Relaxed structures: HgZn3S3Te

In HgZn3S3Te, every Zn atom was replaced by Be, Mg, Cu or Cd. Each began in the structure of HgZn3S3Te, and the atoms and the lattice relaxed within its symmetry.

HgBe3S3Te (R3m), unstable to distortion according to a learned potential, relaxed in r2SCAN:
{"group": "R3m", "cell": {"a": 3.381, "c": 46.548}, "sites": [["Be", "3a", 0, 0, 0.0248], ["Be", "3a", 0, 0, 0.4801], ["Be", "3a", 0, 0, 0.7523], ["Hg", "3a", 0, 0, 0.221], ["S", "3a", 0, 0, 0.1613], ["S", "3a", 0, 0, 0.4338], ["S", "3a", 0, 0, 0.7061], ["Te", "3a", 0, 0, 0.9705]]}

HgBe3S3Te (R3m), unstable to distortion according to a learned potential, relaxed in PBEsol:
{"group": "R3m", "cell": {"a": 3.349, "c": 45.645}, "sites": [["Be", "3a", 0, 0, 0.0238], ["Be", "3a", 0, 0, 0.4808], ["Be", "3a", 0, 0, 0.7521], ["Hg", "3a", 0, 0, 0.2221], ["S", "3a", 0, 0, 0.1625], ["S", "3a", 0, 0, 0.4341], ["S", "3a", 0, 0, 0.7056], ["Te", "3a", 0, 0, 0.9691]]}

HgCu3S3Te (R3m), relaxed in PBEsol:
{"group": "R3m", "cell": {"a": 3.715, "c": 39.883}, "sites": [["Cu", "3a", 0, 0, 0.0153], ["Cu", "3a", 0, 0, 0.4913], ["Cu", "3a", 0, 0, 0.7524], ["Hg", "3a", 0, 0, 0.2349], ["S", "3a", 0, 0, 0.1743], ["S", "3a", 0, 0, 0.4354], ["S", "3a", 0, 0, 0.696], ["Te", "3a", 0, 0, 0.9503]]}
